Computed properties of Zr3TaTe8 (P2/m)

Zr3TaTe8 was derived from Zr3TaSe8 (P2/m; itself made from ZrSe2 by substitution) by replacing Se by Te.

Method
We optimised the atoms and lattice with plane-wave r2SCAN+D3(BJ) in VASP, keeping the symmetry. For comparison we relaxed it with PBE+D3(BJ) (GPAW).

Computing times, on virtual CPUs of a shared server
Method | k-points | One run
r2SCAN+D3(BJ) (VASP) | 5×8×2 | not given
r2SCAN+D3(BJ) (GPAW) | 5×8×2 | 5.7 min on 8 CPUs
PBE+D3(BJ) (GPAW) | 5×8×2 | 3 min on 6 CPUs
SCAN (VASP) | 5×8×2 | not given
One run is the wall time to compute the 12-atom cell from scratch, at fixed geometry with those k-points, plus any analysis of its bands, orbitals and charges, which differs between methods.

The density of states is a broadened average over interpolated bands, and can be 20% or more from the value at the Fermi level itself. A review of the runs doubts the density of states, as the average over energy may be far from the value at the Fermi level itself, and can even change the other way. A review of the runs doubts the density of states from r2SCAN+D3(BJ) (VASP), as the average over energy may be centred away from the program's own Fermi level.

Structure
The crystal is monoclinic, P2/m (No. 10), with a = 6.774 Å, b = 3.892 Å, c = 13.480 Å, β = 90.1°. Its sites are Te 2n (0.267, 1/2, 0.0855), 2m (0.734, 0, 0.1687), 2m (0.266, 0, 0.3396), 2n (0.258, 1/2, 0.5775); Zr 1a (0, 0, 0), 2n (0.001, 1/2, 0.2531); Ta 1c (0, 0, 1/2).

Properties
Property | r2SCAN+D3(BJ) | PBE+D3(BJ)
Formation energy (eV/atom) | −0.879 | −0.746
Volume per atom (Å³) | 29.62 | 27.23
Density of states within 0.4 eV of E_F (states/eV per atom) | 0.39 | 0.44

It has no band gap in r2SCAN+D3(BJ), and the states at the Fermi level are mainly Zr d, Ta d and Te p.